Computed properties of KMgWNbO6 (F-43m)

This crystal was derived from KCaWNbO6 (F-43m) by replacing Ca by Mg.

Structure relaxed by r2SCAN in the program VASP. Relaxed separately: PBE (VASP) and the machine-learned potential PET-OMat-S.

Computing times, on virtual CPUs of a shared server
Method | k-points | One run
r2SCAN (VASP) | 7×7×7 | 5.9 min on 1 CPU
PBE (VASP) | 7×7×7 | 87 s on 1 CPU
PET-OMat-S | n/a | under 1 s on 1 CPU
One run is the wall time to compute the 10-atom cell from scratch, at fixed geometry with those k-points, plus any analysis of its bands, orbitals and charges, which differs between methods.

A machine-learned potential finds that this structure, once disturbed, distorts and gains at least 142 meV per atom. The density of states is a broadened average over interpolated bands, and can be 20% or more from the value at the Fermi level itself.

The crystal is cubic (F-43m). Its primitive cell in POSCAR format:
KMgWNbO6
1.0
0 3.953 3.953
3.953 0 3.953
3.953 3.953 0
O K Mg Nb W
6 1 1 1 1
Direct
0.7469 0.2531 0.2531
0.2531 0.7469 0.7469
0.2531 0.7469 0.2531
0.7469 0.2531 0.7469
0.2531 0.2531 0.7469
0.7469 0.7469 0.2531
0.25 0.25 0.25
0.75 0.75 0.75
0 0 0
0.5 0.5 0.5

Property | r2SCAN | PBE | PET-OMat-S
Formation energy (eV/atom) | −2.371 | −2.170 | n/a
Volume per atom (Å³) | 12.35 | 12.60 | 13.18
Density of states at E_F (states/eV per atom) | 0.26 | 0.27 | n/a

It has no band gap in r2SCAN, and the states at the Fermi level are mainly W d and Nb d.

At 0 K, PET-OMat-S finds it unstable, with imaginary vibration at the zone centre (down to 219i cm⁻¹).